Relaxed structures: Ti3Co2Au3

Films of Ti3Co2Au3 with (10-10) faces were cut to different thicknesses. Each has the bulk's composition, and bare surfaces. Indices refer to the conventional cell of the ordered crystal (P-62m). The in-plane lattice was held at the bulk's, and all atoms relaxed.

The (10-10) surface of Ti3Co2Au3 (P-62m), 5.9 Å film, relaxed in r2SCAN:
8
Lattice="6.8375 0 0 0 2.9444 0 0 0 17.9336" pbc="T T F"
Ti 5.006 0 6.703
Co 6.784 1.472 7.028
Au 2.53 1.472 7.377
Ti 0.565 0 8.967
Au 4.982 1.472 8.967
Au 2.53 1.472 10.556
Co 6.784 1.472 10.906
Ti 5.006 0 11.231

The (10-10) surface of Ti3Co2Au3 (P-62m), 5.9 Å film, relaxed in PBEsol:
8
Lattice="6.7858 0 0 0 2.9304 0 0 0 17.9336" pbc="T T F"
Ti 4.965 0 6.713
Co 6.729 1.465 7.043
Au 2.518 1.465 7.413
Ti 0.564 0 8.967
Au 4.941 1.465 8.967
Au 2.518 1.465 10.521
Co 6.729 1.465 10.89
Ti 4.965 0 11.221

The (10-10) surface of Ti3Co2Au3 (P-62m), 11.8 Å film, relaxed in r2SCAN:
16
Lattice="6.8375 0 0 0 2.9444 0 0 0 23.8087" pbc="T T F"
Ti 4.975 0 6.755
Co 6.759 1.472 6.975
Au 2.545 1.472 7.354
Ti 0.565 0 8.927
Au 5.029 1.472 9.027
Au 2.6 1.472 10.325
Co 0.025 1.472 10.897
Ti 4.852 0 11.476
Ti 1.433 0 12.333
Co 3.443 1.472 12.912
Au 6.018 1.472 13.484
Au 1.61 1.472 14.782
Ti 3.984 0 14.882
Au 5.964 1.472 16.455
Co 3.341 1.472 16.834
Ti 1.557 0 17.054

The (10-10) surface of Ti3Co2Au3 (P-62m), 11.8 Å film, relaxed in PBEsol:
16
Lattice="6.7858 0 0 0 2.9304 0 0 0 23.8087" pbc="T T F"
Ti 4.948 0 6.782
Co 6.72 1.465 7.019
Au 2.541 1.465 7.424
Ti 0.559 0 8.961
Au 4.985 1.465 9.041
Au 2.575 1.465 10.344
Co 0.016 1.465 10.904
Ti 4.8 0 11.47
Ti 1.407 0 12.339
Co 3.408 1.465 12.905
Au 5.968 1.465 13.465
Ti 3.952 0 14.847
Au 1.592 1.465 14.768
Au 5.934 1.465 16.384
Co 3.327 1.465 16.79
Ti 1.555 0 17.027

The (10-10) surface of Ti3Co2Au3 (P-62m), 17.6 Å film, relaxed in r2SCAN:
24
Lattice="6.8375 0 0 0 2.9444 0 0 0 29.6838" pbc="T T F"
Ti 4.969 0 6.737
Co 6.756 1.472 6.953
Au 2.539 1.472 7.336
Ti 0.556 0 8.908
Au 5.022 1.472 9.006
Au 2.59 1.472 10.299
Co 0.026 1.472 10.876
Ti 4.844 0 11.441
Ti 1.447 0 12.337
Co 3.422 1.472 12.87
Au 6.044 1.472 13.431
Ti 3.984 0 14.842
Au 1.636 1.472 14.842
Au 6.044 1.472 16.253
Co 3.422 1.472 16.814
Ti 1.447 0 17.347
Ti 4.844 0 18.243
Co 0.026 1.472 18.808
Au 2.59 1.472 19.385
Au 5.022 1.472 20.678
Ti 0.556 0 20.776
Au 2.539 1.472 22.348
Co 6.756 1.472 22.73
Ti 4.969 0 22.947

The (10-10) surface of Ti3Co2Au3 (P-62m), 17.6 Å film, relaxed in PBEsol:
24
Lattice="6.7858 0 0 0 2.9304 0 0 0 29.6838" pbc="T T F"
Ti 4.942 0 6.783
Co 6.717 1.465 7.02
Au 2.535 1.465 7.422
Ti 0.553 0 8.963
Au 4.981 1.465 9.041
Au 2.568 1.465 10.338
Co 0.018 1.465 10.907
Ti 4.8 0 11.46
Ti 1.43 0 12.364
Co 3.391 1.465 12.885
Au 5.993 1.465 13.442
Ti 3.953 0 14.842
Au 1.619 1.465 14.842
Au 5.993 1.465 16.241
Co 3.391 1.465 16.799
Ti 1.43 0 17.32
Ti 4.8 0 18.224
Co 0.018 1.465 18.776
Au 2.568 1.465 19.346
Au 4.981 1.465 20.643
Ti 0.553 0 20.721
Au 2.535 1.465 22.261
Co 6.717 1.465 22.664
Ti 4.942 0 22.9
